Tetragonal V2PdSi2 from first principles

This crystal was modelled from Hf2PdSi2 (P4/mbm) by replacing Hf by V.

r2SCAN: meta-GGA DFT (VASP), gave the structure
PBEsol: plane-wave DFT (GPAW), relaxed for itself
SevenNet-l3i5: machine-learned potential, relaxed for itself

Computing times, on virtual CPUs of a shared Intel Xeon server
Method | k-points | One run
r2SCAN (VASP) | 5×5×8 | not given
PBEsol (GPAW) | 5×5×8 | 2 min on 2 CPUs
SevenNet-l3i5 | n/a | 1 s on 1 CPU
One run is the wall time to compute the 10-atom cell from scratch, at fixed geometry with those k-points, plus any analysis of its bands, orbitals and charges, which differs between methods.

The density of states is a broadened average over interpolated bands, and can be 20% or more from the value at the Fermi level itself.

{"space_group": "P4/mbm (No. 127)", "abc_angstrom": [6.256, 6.256, 3.405], "angles": [90, 90, 90], "sites": [["Si", "4h", 0.1309, 0.3691, 0.5], ["Pd", "2b", 0, 0, 0.5], ["V", "4g", 0.3316, 0.1684, 0]]}

At 0 K, SevenNet-l3i5 finds a vibration that is very soft or unstable.

Property | Method and value
Formation energy (eV/atom) | r2SCAN gives −0.464, PBEsol gives −0.513, SevenNet-l3i5 gives −0.438
Volume per atom (Å³) | r2SCAN gives 13.33, PBEsol gives 13.26, SevenNet-l3i5 gives 13.61
Bulk modulus (GPa) | SevenNet-l3i5 gives 185
Density of states at E_F (states/eV per atom) | r2SCAN gives 0.84, PBEsol gives 0.84

It has no band gap in r2SCAN, and the states at the Fermi level are mainly V d.